Relaxed structures: Eu2FeH6

Biaxial strain was applied to Eu2FeH6 in the (001) plane. Positive strain is tensile. The atoms and the rest of the lattice relaxed, so that the only stress is the imposed one.

Eu2FeH6 (Fm-3m), spin-polarized, relaxed in PBEsol (VASP):
{"group": "Fm-3m", "cell": {"a": 7.122}, "sites": [["Eu", "8c", 0.25, 0.25, 0.25], ["Fe", "4a", 0, 0, 0], ["H", "24e", 0, 0, 0.2267]]}

Eu2FeH6 (Fm-3m), spin-polarized, relaxed in PBEsol+U (our DFT code):
{"group": "Fm-3m", "cell": {"a": 7.253}, "sites": [["Eu", "8c", 0.25, 0.25, 0.25], ["Fe", "4a", 0, 0, 0], ["H", "24e", 0, 0, 0.2212]]}

Eu2FeH6 (Fm-3m), spin-polarized, relaxed in N12 (VASP):
{"group": "Fm-3m", "cell": {"a": 7.166}, "sites": [["Eu", "8c", 0.25, 0.25, 0.25], ["Fe", "4a", 0, 0, 0], ["H", "24e", 0, 0, 0.2251]]}

Eu2FeH6 (Fm-3m), spin-polarized, relaxed in r2SCAN (our DFT code):
{"group": "Fm-3m", "cell": {"a": 7.266}, "sites": [["Eu", "8c", 0.25, 0.25, 0.25], ["Fe", "4a", 0, 0, 0], ["H", "24e", 0, 0, 0.2224]]}

Eu2FeH6 (Fm-3m), spin-polarized, relaxed in HSE06 (our DFT code):
{"group": "Fm-3m", "cell": {"a": 7.326}, "sites": [["Eu", "8c", 0.25, 0.25, 0.25], ["Fe", "4a", 0, 0, 0], ["H", "24e", 0, 0, 0.2221]]}

Eu2FeH6 (Fm-3m), spin-polarized, relaxed in LC-ωPBE (our DFT code):
{"group": "Fm-3m", "cell": {"a": 7.306}, "sites": [["Eu", "8c", 0.25, 0.25, 0.25], ["Fe", "4a", 0, 0, 0], ["H", "24e", 0, 0, 0.2218]]}

Eu2FeH6 (Fm-3m), -1% biaxial strain in the (001) plane, spin-polarized, relaxed in PBEsol (VASP):
{"group": "I4/mmm", "cell": {"a": 4.986, "c": 7.163}, "sites": [["Eu", "4d", 0, 0.5, 0.25], ["Fe", "2a", 0, 0, 0], ["H", "4e", 0, 0, 0.2254], ["H", "8h", 0.2288, 0.2288, 0]]}

Eu2FeH6 (Fm-3m), -1% biaxial strain in the (001) plane, spin-polarized, relaxed in N12 (VASP):
{"group": "I4/mmm", "cell": {"a": 5.017, "c": 7.201}, "sites": [["Eu", "4d", 0, 0.5, 0.25], ["Fe", "2a", 0, 0, 0], ["H", "4e", 0, 0, 0.224], ["H", "8h", 0.2273, 0.2273, 0]]}

Eu2FeH6 (Fm-3m), -1% biaxial strain in the (001) plane, spin-polarized, relaxed in r2SCAN (our DFT code):
{"group": "I4/mmm", "cell": {"a": 5.086, "c": 7.302}, "sites": [["Eu", "4d", 0, 0.5, 0.25], ["Fe", "2a", 0, 0, 0], ["H", "4e", 0, 0, 0.2212], ["H", "8h", 0.2244, 0.2244, 0]]}

Eu2FeH6 (Fm-3m), -1% biaxial strain in the (001) plane, spin-polarized, relaxed in HSE06 (our DFT code):
{"group": "I4/mmm", "cell": {"a": 5.129, "c": 7.356}, "sites": [["Eu", "4d", 0, 0.5, 0.25], ["Fe", "2a", 0, 0, 0], ["H", "4e", 0, 0, 0.2211], ["H", "8h", 0.224, 0.224, 0]]}

Eu2FeH6 (Fm-3m), -1% biaxial strain in the (001) plane, spin-polarized, relaxed in LC-ωPBE (our DFT code):
{"group": "I4/mmm", "cell": {"a": 5.114, "c": 7.337}, "sites": [["Eu", "4d", 0, 0.5, 0.25], ["Fe", "2a", 0, 0, 0], ["H", "4e", 0, 0, 0.2207], ["H", "8h", 0.2237, 0.2237, 0]]}

Eu2FeH6 (Fm-3m), -0.5% biaxial strain in the (001) plane, spin-polarized, relaxed in PBEsol (VASP):
{"group": "I4/mmm", "cell": {"a": 5.011, "c": 7.143}, "sites": [["Eu", "4d", 0, 0.5, 0.25], ["Fe", "2a", 0, 0, 0], ["H", "4e", 0, 0, 0.226], ["H", "8h", 0.2278, 0.2278, 0]]}

Eu2FeH6 (Fm-3m), -0.5% biaxial strain in the (001) plane, spin-polarized, relaxed in N12 (VASP):
{"group": "I4/mmm", "cell": {"a": 5.042, "c": 7.183}, "sites": [["Eu", "4d", 0, 0.5, 0.25], ["Fe", "2a", 0, 0, 0], ["H", "4e", 0, 0, 0.2246], ["H", "8h", 0.2262, 0.2262, 0]]}

Eu2FeH6 (Fm-3m), -0.5% biaxial strain in the (001) plane, spin-polarized, relaxed in r2SCAN (our DFT code):
{"group": "I4/mmm", "cell": {"a": 5.112, "c": 7.284}, "sites": [["Eu", "4d", 0, 0.5, 0.25], ["Fe", "2a", 0, 0, 0], ["H", "4e", 0, 0, 0.2218], ["H", "8h", 0.2234, 0.2234, 0]]}

Eu2FeH6 (Fm-3m), -0.5% biaxial strain in the (001) plane, spin-polarized, relaxed in HSE06 (our DFT code):
{"group": "I4/mmm", "cell": {"a": 5.155, "c": 7.339}, "sites": [["Eu", "4d", 0, 0.5, 0.25], ["Fe", "2a", 0, 0, 0], ["H", "4e", 0, 0, 0.2216], ["H", "8h", 0.223, 0.223, 0]]}

Eu2FeH6 (Fm-3m), -0.5% biaxial strain in the (001) plane, spin-polarized, relaxed in LC-ωPBE (our DFT code):
{"group": "I4/mmm", "cell": {"a": 5.14, "c": 7.32}, "sites": [["Eu", "4d", 0, 0.5, 0.25], ["Fe", "2a", 0, 0, 0], ["H", "4e", 0, 0, 0.2213], ["H", "8h", 0.2227, 0.2227, 0]]}

Eu2FeH6 (Fm-3m), +0.5% biaxial strain in the (001) plane, spin-polarized, relaxed in PBEsol (VASP):
{"group": "I4/mmm", "cell": {"a": 5.061, "c": 7.102}, "sites": [["Eu", "4d", 0, 0.5, 0.25], ["Fe", "2a", 0, 0, 0], ["H", "4e", 0, 0, 0.2274], ["H", "8h", 0.2257, 0.2257, 0]]}

Eu2FeH6 (Fm-3m), +0.5% biaxial strain in the (001) plane, spin-polarized, relaxed in N12 (VASP):
{"group": "I4/mmm", "cell": {"a": 5.093, "c": 7.15}, "sites": [["Eu", "4d", 0, 0.5, 0.25], ["Fe", "2a", 0, 0, 0], ["H", "4e", 0, 0, 0.2257], ["H", "8h", 0.2241, 0.2241, 0]]}

Eu2FeH6 (Fm-3m), +0.5% biaxial strain in the (001) plane, spin-polarized, relaxed in r2SCAN (our DFT code):
{"group": "I4/mmm", "cell": {"a": 5.163, "c": 7.247}, "sites": [["Eu", "4d", 0, 0.5, 0.25], ["Fe", "2a", 0, 0, 0], ["H", "4e", 0, 0, 0.223], ["H", "8h", 0.2214, 0.2214, 0]]}

Eu2FeH6 (Fm-3m), +0.5% biaxial strain in the (001) plane, spin-polarized, relaxed in HSE06 (our DFT code):
{"group": "I4/mmm", "cell": {"a": 5.207, "c": 7.31}, "sites": [["Eu", "4d", 0, 0.5, 0.25], ["Fe", "2a", 0, 0, 0], ["H", "4e", 0, 0, 0.2227], ["H", "8h", 0.2212, 0.2212, 0]]}

Eu2FeH6 (Fm-3m), +0.5% biaxial strain in the (001) plane, spin-polarized, relaxed in LC-ωPBE (our DFT code):
{"group": "I4/mmm", "cell": {"a": 5.192, "c": 7.29}, "sites": [["Eu", "4d", 0, 0.5, 0.25], ["Fe", "2a", 0, 0, 0], ["H", "4e", 0, 0, 0.2224], ["H", "8h", 0.2209, 0.2209, 0]]}

Eu2FeH6 (Fm-3m), +1% biaxial strain in the (001) plane, spin-polarized, relaxed in PBEsol (VASP):
{"group": "I4/mmm", "cell": {"a": 5.087, "c": 7.082}, "sites": [["Eu", "4d", 0, 0.5, 0.25], ["Fe", "2a", 0, 0, 0], ["H", "4e", 0, 0, 0.2281], ["H", "8h", 0.2247, 0.2247, 0]]}

Eu2FeH6 (Fm-3m), +1% biaxial strain in the (001) plane, spin-polarized, relaxed in PBEsol+U (our DFT code):
{"group": "I4/mmm", "cell": {"a": 5.18, "c": 7.217}, "sites": [["Eu", "4d", 0, 0.5, 0.25], ["Fe", "2a", 0, 0, 0], ["H", "4e", 0, 0, 0.2224], ["H", "8h", 0.2192, 0.2192, 0]]}

Eu2FeH6 (Fm-3m), +1% biaxial strain in the (001) plane, spin-polarized, relaxed in N12 (VASP):
{"group": "I4/mmm", "cell": {"a": 5.118, "c": 7.133}, "sites": [["Eu", "4d", 0, 0.5, 0.25], ["Fe", "2a", 0, 0, 0], ["H", "4e", 0, 0, 0.2263], ["H", "8h", 0.2232, 0.2232, 0]]}

Eu2FeH6 (Fm-3m), +1% biaxial strain in the (001) plane, spin-polarized, relaxed in r2SCAN (our DFT code):
{"group": "I4/mmm", "cell": {"a": 5.189, "c": 7.23}, "sites": [["Eu", "4d", 0, 0.5, 0.25], ["Fe", "2a", 0, 0, 0], ["H", "4e", 0, 0, 0.2236], ["H", "8h", 0.2205, 0.2205, 0]]}

Eu2FeH6 (Fm-3m), +1% biaxial strain in the (001) plane, spin-polarized, relaxed in HSE06 (our DFT code):
{"group": "I4/mmm", "cell": {"a": 5.233, "c": 7.297}, "sites": [["Eu", "4d", 0, 0.5, 0.25], ["Fe", "2a", 0, 0, 0], ["H", "4e", 0, 0, 0.2232], ["H", "8h", 0.2202, 0.2202, 0]]}

Eu2FeH6 (Fm-3m), +1% biaxial strain in the (001) plane, spin-polarized, relaxed in LC-ωPBE (our DFT code):
{"group": "I4/mmm", "cell": {"a": 5.217, "c": 7.276}, "sites": [["Eu", "4d", 0, 0.5, 0.25], ["Fe", "2a", 0, 0, 0], ["H", "4e", 0, 0, 0.2228], ["H", "8h", 0.22, 0.22, 0]]}

Eu2FeH6 (Fm-3m), +1% biaxial strain in the (001) plane, other dimensions held, spin-polarized, relaxed in PBEsol (VASP):
{"group": "I4/mmm", "cell": {"a": 5.087, "c": 7.122}, "sites": [["Eu", "4d", 0, 0.5, 0.25], ["Fe", "2a", 0, 0, 0], ["H", "4e", 0, 0, 0.2269], ["H", "8h", 0.2247, 0.2247, 0]]}

Eu2FeH6 (Fm-3m), +1% biaxial strain in the (001) plane, other dimensions held, spin-polarized, relaxed in N12 (VASP):
{"group": "I4/mmm", "cell": {"a": 5.118, "c": 7.166}, "sites": [["Eu", "4d", 0, 0.5, 0.25], ["Fe", "2a", 0, 0, 0], ["H", "4e", 0, 0, 0.2253], ["H", "8h", 0.2232, 0.2232, 0]]}

Eu2FeH6 (Fm-3m), +1% biaxial strain in the (001) plane, other dimensions held, spin-polarized, relaxed in r2SCAN (our DFT code):
{"group": "I4/mmm", "cell": {"a": 5.189, "c": 7.265}, "sites": [["Eu", "4d", 0, 0.5, 0.25], ["Fe", "2a", 0, 0, 0], ["H", "4e", 0, 0, 0.2226], ["H", "8h", 0.2205, 0.2205, 0]]}

Eu2FeH6 (Fm-3m), +1% biaxial strain in the (001) plane, other dimensions held, spin-polarized, relaxed in HSE06 (our DFT code):
{"group": "I4/mmm", "cell": {"a": 5.233, "c": 7.327}, "sites": [["Eu", "4d", 0, 0.5, 0.25], ["Fe", "2a", 0, 0, 0], ["H", "4e", 0, 0, 0.2223], ["H", "8h", 0.2203, 0.2203, 0]]}

Eu2FeH6 (Fm-3m), +1% biaxial strain in the (001) plane, other dimensions held, spin-polarized, relaxed in LC-ωPBE (our DFT code):
{"group": "I4/mmm", "cell": {"a": 5.217, "c": 7.306}, "sites": [["Eu", "4d", 0, 0.5, 0.25], ["Fe", "2a", 0, 0, 0], ["H", "4e", 0, 0, 0.222], ["H", "8h", 0.22, 0.22, 0]]}
